Relaxed structures: MoReTe4

In MoReTe4 at 3 GPa, every Re atom was replaced by Ta or W. Each began in the structure of MoReTe4, and the atoms and the lattice relaxed at 3 GPa within its symmetry.

MoReTe4 (P-6m2), at 3 GPa, relaxed in PBE+D3(BJ) (GPAW):
{"group": "P-6m2", "cell": {"a": 3.436, "c": 13.176}, "sites": [["Mo", "1b", 0, 0, 0.5], ["Re", "1e", "2/3", "1/3", 0], ["Te", "2g", 0, 0, 0.137], ["Te", "2i", "2/3", "1/3", 0.3616]]}

MoTaTe4 (P-6m2), at 3 GPa, relaxed in PBE+D3(BJ) (GPAW):
{"group": "P-6m2", "cell": {"a": 3.512, "c": 13.134}, "sites": [["Mo", "1b", 0, 0, 0.5], ["Ta", "1e", "2/3", "1/3", 0], ["Te", "2g", 0, 0, 0.1419], ["Te", "2i", "2/3", "1/3", 0.3638]]}

MoWTe4 (P-6m2), at 3 GPa, relaxed in PBE+D3(BJ) (GPAW):
{"group": "P-6m2", "cell": {"a": 3.442, "c": 13.327}, "sites": [["Mo", "1b", 0, 0, 0.5], ["Te", "2g", 0, 0, 0.1376], ["Te", "2i", "2/3", "1/3", 0.3635], ["W", "1e", "2/3", "1/3", 0]]}
